Computed properties of Ba2ScNiAsO3 (P4/nmm)

Ba2ScNiAsO3 was derived from Sr2ScNiAsO3 (P4/nmm) by replacing Sr by Ba.

VASP relaxed the cell in r2SCAN, with PBE PAW potentials (O, Sc_sv, Ni, As, Ba_sv_GW), a 520 eV cutoff, Gaussian smearing of 0.1 eV. That geometry also served for the hybrid HSE06 (VASP). A copy was also relaxed with PBEsol (VASP) and the machine-learned potential CHGNet 0.3.0.

Computing times, on virtual CPUs of a shared AMD EPYC server
Method | k-points | One run
r2SCAN (VASP) | 8×8×2 | not given
r2SCAN (GPAW) | 8×8×2 | 19 min on 8 CPUs
PBEsol (VASP) | 8×8×2 | not given
HSE06 (VASP) | 8×8×2 | not given
CHGNet 0.3.0 | n/a | under 1 s on 1 CPU
PBEsol+DMFT (w2dynamics) | 8×8×2 | not given
One run is the wall time to compute the 16-atom cell from scratch, at fixed geometry with those k-points, plus any analysis of its bands, orbitals and charges, which differs between methods. HSE06 (VASP) takes its exact exchange from every second k-point along each axis. DMFT's k-points and times are for primitive cells, which can have fewer atoms, and one run covers its bands and all the iterations of its loop.

The properties listed below are for a state with no moment on Ni. HSE06 tends to make a metal's bands too wide and its moments too large, so a GGA is often nearer to measurement. The density of states is a broadened average over interpolated bands, and can be 20% or more from the value at the Fermi level itself. The k-mesh alone can make changes of about 3% in the density of states, so its trend here is hardly resolved.

The crystal is tetragonal (P4/nmm). Its primitive cell in extended XYZ format, in Å:
16
Lattice="4.1578 0 0 0 4.1578 0 0 0 16.3852" pbc="T T T"
O 2.079 0 9.393
O 0 2.079 6.993
O 0 0 4.679
O 2.079 2.079 11.706
O 2.079 2.079 4.679
O 0 0 11.706
Sc 2.079 0 11.375
Sc 0 2.079 5.01
Ni 0 0 0
Ni 2.079 2.079 0
As 2.079 0 15.291
As 0 2.079 1.095
Ba 2.079 0 2.937
Ba 0 2.079 13.448
Ba 2.079 0 6.753
Ba 0 2.079 9.632

Property | r2SCAN | HSE06 | PBEsol | CHGNet 0.3.0
Formation energy (eV/atom) | −2.591 | n/a | −2.435 | n/a
Volume per atom (Å³) | 17.70 | n/a | 17.20 | 18.48
Density of states within 0.4 eV of E_F (states/eV per atom) | 0.22 | 0.15 | 0.24 | n/a

It has no band gap in r2SCAN, and the states at the Fermi level are mainly Ni d. It has none in HSE06 either. Dynamical mean-field theory (PBEsol+DMFT in w2dynamics; U = 8.9 eV and J = 0.93 eV on Ni d; a static U of 2 eV on As p and 8 eV on O p) describes the paramagnet at 600 K. Such results depend on U and J, and some true Mott insulators stay metals. The paramagnet is a Fermi liquid. It has a mass enhancement of 1.2 and no large unscreened d moment.

At 0 K, CHGNet 0.3.0 finds it unstable, with imaginary vibration at the zone centre (down to 91i cm⁻¹).